Relaxed structures: Sc2Ge2O5

In Sc2Ge2O5, every Sc atom was replaced by Al, In or Lu. Each began in the structure of Sc2Ge2O5, and the atoms and the lattice relaxed within its symmetry.

Sc2Ge2O5 (P-3m1), unstable to distortion according to a learned potential, relaxed in rVV10:
{"group": "P-3m1", "cell": {"a": 3.283, "c": 12.852}, "sites": [["Ge", "2d", "1/3", "2/3", 0.8877], ["O", "1a", 0, 0, 0], ["O", "2d", "1/3", "2/3", 0.2269], ["O", "2d", "1/3", "2/3", 0.6075], ["Sc", "2c", 0, 0, 0.3367]]}

Al2Ge2O5 (P-3m1), unstable to distortion according to a learned potential, relaxed in rVV10:
{"group": "P-3m1", "cell": {"a": 3.02, "c": 13.044}, "sites": [["Al", "2c", 0, 0, 0.3434], ["Ge", "2d", "1/3", "2/3", 0.8816], ["O", "1a", 0, 0, 0], ["O", "2d", "1/3", "2/3", 0.2421], ["O", "2d", "1/3", "2/3", 0.6079]]}

In2Ge2O5 (P-3m1), held on the lattice of Sc2Ge2O5, relaxed in rVV10:
{"group": "P-3m1", "cell": {"a": 3.283, "c": 12.852}, "sites": [["Ge", "2d", "1/3", "2/3", 0.8882], ["In", "2c", 0, 0, 0.3414], ["O", "1a", 0, 0, 0], ["O", "2d", "1/3", "2/3", 0.2238], ["O", "2d", "1/3", "2/3", 0.5919]]}
